Trigonal SnZn4Te5 from first principles

This crystal was built from CdZn4Te5 (P3m1) by replacing Cd by Sn.

How was it computed?
Structure relaxed by r2SCAN in our DFT code. Also run on that structure: the hybrid HSE06 (VASP). Relaxed separately: PBEsol (our DFT code).

Computing times, on virtual CPUs of a shared AMD EPYC server
Method | k-points | One run
r2SCAN (our DFT code) | 6×6×1 | 79 s on 2 CPUs
PBEsol (our DFT code) | 6×6×1 | 56 s on 2 CPUs
r2SCAN+rVV10 (our DFT code) | 6×6×1 | 62 s on 2 CPUs
HSE06 (VASP) | 4×4×1 | not given
One run is the wall time to compute the 20-atom cell from scratch, at fixed geometry with those k-points, plus any analysis of its bands, orbitals and charges, which differs between methods. Semilocal runs correct the energies, forces and stresses of HSE06 (VASP) for a coarse k-mesh, and a single run's time leaves them out.

An atom moved by 0.8 Å as the cell relaxed, so its bonds may not be those that it was built with. A machine-learned potential finds that this structure, once disturbed, distorts and gains at least 29 meV per atom. Spin-orbit coupling is left out of the properties listed below, though the crystal holds Te. The HSE06 k-mesh is coarse, which can put its gap about 0.1 eV off. A review of the runs doubts the band gap from HSE06 (VASP), as the run may have ended in a false, metastable or unconverged electronic or spin state.

What does the calculation predict?
Method | Band gap (eV) | Formation energy (eV/atom) | Volume per atom (Å³) | Highest TO phonon at Γ (cm⁻¹)
r2SCAN | 0.00 | −0.427 | 31.38 | 188
HSE06 | 0.24 | n/a | n/a | n/a
PBEsol | 0.00 | −0.291 | 30.47 | 192

It has no band gap in r2SCAN.

What is known of its stability?
At 0 K, r2SCAN finds a vibration that is very soft or unstable.

Where are the atoms?
The crystal is trigonal (P3m1). Its primitive cell in POSCAR format:
SnZn4Te5
1.0
-2.1566 3.7354 0
-2.1566 -3.7354 0
0 0 38.9495
Zn Sn Te
8 2 10
Direct
0 0 0.4206
0 0 0.6033
0 0 0.7859
0.3333 0.6667 0.101
0.3333 0.6667 0.3292
0.3333 0.6667 0.512
0.3333 0.6667 0.6946
0.3333 0.6667 0.8768
0 0 0.9892
0 0 0.214
0 0 0.0798
0 0 0.3057
0 0 0.4897
0 0 0.6724
0 0 0.8551
0.3333 0.6667 0.1715
0.3333 0.6667 0.3984
0.3333 0.6667 0.5811
0.3333 0.6667 0.7637
0.3333 0.6667 0.9462